Relaxed structures: Mo2Ru3Ni

In Mo2Ru3Ni, every Ru atom was replaced by Co, Cu, Rh or Pt. Each began in the structure of Mo2Ru3Ni, and the atoms and the lattice relaxed within its symmetry.

Mo2Ru3Ni (P-6m2), spin-polarized, relaxed in LDA (VASP):
{"group": "P-6m2", "cell": {"a": 2.705, "c": 12.649}, "sites": [["Mo", "2g", 0, 0, 0.3254], ["Ni", "1a", 0, 0, 0], ["Ru", "1d", "1/3", "2/3", 0.5], ["Ru", "2h", "1/3", "2/3", 0.1581]]}

Mo2Ru3Ni (P-6m2), spin-polarized, relaxed in HSEsol (our DFT code):
{"group": "P-6m2", "cell": {"a": 2.719, "c": 12.69}, "sites": [["Mo", "2g", 0, 0, 0.327], ["Ni", "1a", 0, 0, 0], ["Ru", "1d", "1/3", "2/3", 0.5], ["Ru", "2h", "1/3", "2/3", 0.1649]]}

Mo2Cu3Ni (P-6m2), unstable to distortion according to a learned potential, relaxed in r2SCAN (our DFT code):
{"group": "P-6m2", "cell": {"a": 2.624, "c": 13.051}, "sites": [["Cu", "1d", "1/3", "2/3", 0.5], ["Cu", "2h", "1/3", "2/3", 0.1518], ["Mo", "2g", 0, 0, 0.325], ["Ni", "1a", 0, 0, 0]]}

Mo2Rh3Ni (P-6m2), spin-polarized, relaxed in r2SCAN (our DFT code) (doubtful):
{"group": "P-6m2", "cell": {"a": 2.736, "c": 12.877}, "sites": [["Mo", "2g", 0, 0, 0.3259], ["Ni", "1a", 0, 0, 0], ["Rh", "1d", "1/3", "2/3", 0.5], ["Rh", "2h", "1/3", "2/3", 0.1616]]}

Mo2Pt3Ni (P-6m2), relaxed in LDA (VASP):
{"group": "P-6m2", "cell": {"a": 2.75, "c": 12.943}, "sites": [["Mo", "2g", 0, 0, 0.3268], ["Ni", "1a", 0, 0, 0], ["Pt", "1d", "1/3", "2/3", 0.5], ["Pt", "2h", "1/3", "2/3", 0.1589]]}

Mo2Pt3Ni (P-6m2), relaxed in r2SCAN (our DFT code):
{"group": "P-6m2", "cell": {"a": 2.778, "c": 13.087}, "sites": [["Mo", "2g", 0, 0, 0.3269], ["Ni", "1a", 0, 0, 0], ["Pt", "1d", "1/3", "2/3", 0.5], ["Pt", "2h", "1/3", "2/3", 0.1593]]}

Mo2Pt3Ni (P-6m2), relaxed in HSE06 (our DFT code):
{"group": "P-6m2", "cell": {"a": 2.774, "c": 12.988}, "sites": [["Mo", "2g", 0, 0, 0.3269], ["Ni", "1a", 0, 0, 0], ["Pt", "1d", "1/3", "2/3", 0.5], ["Pt", "2h", "1/3", "2/3", 0.1606]]}

Mo2Pt3Ni (P-6m2), relaxed in HSEsol (our DFT code):
{"group": "P-6m2", "cell": {"a": 2.754, "c": 12.89}, "sites": [["Mo", "2g", 0, 0, 0.3266], ["Ni", "1a", 0, 0, 0], ["Pt", "1d", "1/3", "2/3", 0.5], ["Pt", "2h", "1/3", "2/3", 0.1599]]}

Mo2Cu3Ni (P-6m2), held on the lattice of Mo2Ru3Ni, relaxed in PBEsol (our DFT code):
{"group": "P-6m2", "cell": {"a": 2.721, "c": 12.743}, "sites": [["Cu", "1d", "1/3", "2/3", 0.5], ["Cu", "2h", "1/3", "2/3", 0.1523], ["Mo", "2g", 0, 0, 0.3245], ["Ni", "1a", 0, 0, 0]]}

Mo2Cu3Ni (P-6m2), held on the lattice of Mo2Ru3Ni, relaxed in r2SCAN (our DFT code):
{"group": "P-6m2", "cell": {"a": 2.736, "c": 12.815}, "sites": [["Cu", "1d", "1/3", "2/3", 0.5], ["Cu", "2h", "1/3", "2/3", 0.1514], ["Mo", "2g", 0, 0, 0.324], ["Ni", "1a", 0, 0, 0]]}
